Crystal record: Ba2PdNiF9 (P21)

The starting structure is that of Ba2CuAlF9 (P21), with Al replaced by Ni, and Cu replaced by Pd.

VASP relaxed the atoms and the lattice in PBE+U, with PBE PAW potentials (F, Ni_pv, Pd, Ba_sv_GW), a 520 eV cutoff, Gaussian smearing of 0.05 eV, U = 6.2 eV on Ni d and 4×3×3 k-points along the computed cell's own vectors. r2SCAN was run once at that geometry, with no U, from the same starting spins. The spins are collinear and spin–orbit coupling is left out, so no moment has an orbital part. An atom's moment is the part within a sphere round it, so the atoms' moments needn't add up to the cell's. In a test, such moments on V to Ni lay typically 0.2 to 0.4 μB from measured ordered moments. In a test, a search of spin orders like the one below ended with antiparallel spins for three in four known antiferromagnets, and with parallel ones for seven in eight ferromagnets.

Computing times, on virtual CPUs of a shared Intel Xeon server
Method | k-points | Work | Runs | Total CPU time
PBE+U (VASP) | 4×3×3 | 1 cell of 26 atoms, relaxed | 43 | 64 h
r2SCAN (VASP) | 4×3×3 | 1 cell of 26 atoms, fixed geometry | 1 | 4.3 h
A total includes any relaxation, mostly from another method's geometry, and further runs for band edges, spin states, other properties or references, whose cells and meshes can differ.

The PBE+U formation energy is against the pure elements, each relaxed by the same method but with no U on Ni. It includes the fitted corrections of Wang et al. (2021) that the Materials Project uses: −0.462 eV for each F and −2.541 eV for each Ni. In a test on known compounds, such values lay typically 0.05 eV per atom from measured enthalpies, and over 0.18 in one case of ten. It doesn't show whether the crystal is stable against other compounds.

Property | Method and value
Net spin moment of the 26-atom cell | PBE+U gives 0.00 μB, r2SCAN gives 0.00 μB
Formation energy | PBE+U gives −2.989 eV/atom
Volume | PBE+U gives 15.44 Å³ per atom

In PBE+U the state given has antiparallel spins that cancel, and a gap at the computed k-points. Its spins started with sizes of 3 μB on Ni. The crystal was first relaxed from a start with parallel spins, and one other pattern of signs was then tried at that geometry. That lay 2 meV per atom of Ni below the first state, so it was relaxed in its turn and is the one given. The first had parallel spins, with a net moment of 6.00 μB for this cell. So small a difference leaves the true order open. The relaxation kept the symmetry of the atoms and their starting spins. Any distortions of under 0.02 Å were then averaged out. r2SCAN reached another spin state than PBE+U did.

The crystal is monoclinic (P21). Its 26-atom cell in extended XYZ format, in Å:
26
Lattice="5.8577 0 -0.0515 0 7.5814 0 -0.2439 0 9.04" pbc="T T T"
F 0.088 6.432 1.409
F 5.525 2.641 7.58
F -0.065 1.506 2.912
F 5.679 5.297 6.077
F 3.105 6.245 1.482
F 2.509 2.455 7.506
F 2.959 1.243 2.9
F 2.655 5.034 6.088
F 1.226 4.039 0.675
F 4.388 0.248 8.313
F 4.181 2.588 5.113
F 1.432 6.379 3.876
F 5.47 4.281 3.259
F 0.144 0.49 5.729
F 4.013 3.009 0.951
F 1.6 6.8 8.037
F 2.634 3.991 3.229
F 2.98 0.2 5.76
Ni 4.245 2.731 2.857
Ni 1.369 6.521 6.132
Pd 1.374 5.196 2.245
Pd 4.24 1.406 6.744
Ba 3.998 5.024 8.354
Ba 1.615 1.233 0.634
Ba 1.173 2.995 5.271
Ba 4.441 6.785 3.718

Spin moments in μB, in the same order of atoms:
PBE+U: 0.02 −0.02 0.03 −0.03 0.15 −0.15 0.03 −0.03 0.01 −0.01 0.00 0.00 0.10 −0.10 0.03 −0.03 0.03 −0.03 1.83 −1.83 0.64 −0.64 0.00 0.00 0.00 0.00
r2SCAN: 0.00 0.00 0.05 −0.05 0.00 0.00 0.04 −0.04 0.00 0.00 0.01 −0.01 0.03 −0.03 0.06 −0.06 0.02 −0.02 1.74 −1.74 0.00 0.00 0.00 0.00 0.00 0.00